Relaxed structures: SnMoSe4

In SnMoSe4, every Mo atom was replaced by W or Re. Each began in the structure of SnMoSe4, and the atoms and the lattice relaxed within its symmetry.

SnMoSe4 (P2/m), unstable to distortion according to a learned potential, relaxed in LDA (SIESTA):
{"group": "P2/m", "cell": {"a": 5.614, "b": 3.527, "c": 6.855, "beta": 92.88}, "sites": [["Mo", "1a", 0, 0, 0], ["Se", "2m", 0.2775, 0, 0.2965], ["Se", "2n", 0.2667, 0.5, 0.8499], ["Sn", "1f", 0, 0.5, 0.5]]}

SnWSe4 (P2/m), unstable to distortion according to a learned potential, relaxed in LDA (SIESTA):
{"group": "P2/m", "cell": {"a": 5.649, "b": 3.541, "c": 6.875, "beta": 93.08}, "sites": [["Se", "2m", 0.2752, 0, 0.2956], ["Se", "2n", 0.2644, 0.5, 0.8523], ["Sn", "1f", 0, 0.5, 0.5], ["W", "1a", 0, 0, 0]]}

SnReSe4 (P2/m), spin-polarized, unstable to distortion according to a learned potential, relaxed in LDA (SIESTA) (doubtful):
{"group": "P2/m", "cell": {"a": 5.538, "b": 3.46, "c": 6.936, "beta": 93.97}, "sites": [["Re", "1a", 0, 0, 0], ["Se", "2m", 0.2803, 0, 0.2929], ["Se", "2n", 0.265, 0.5, 0.8505], ["Sn", "1f", 0, 0.5, 0.5]]}
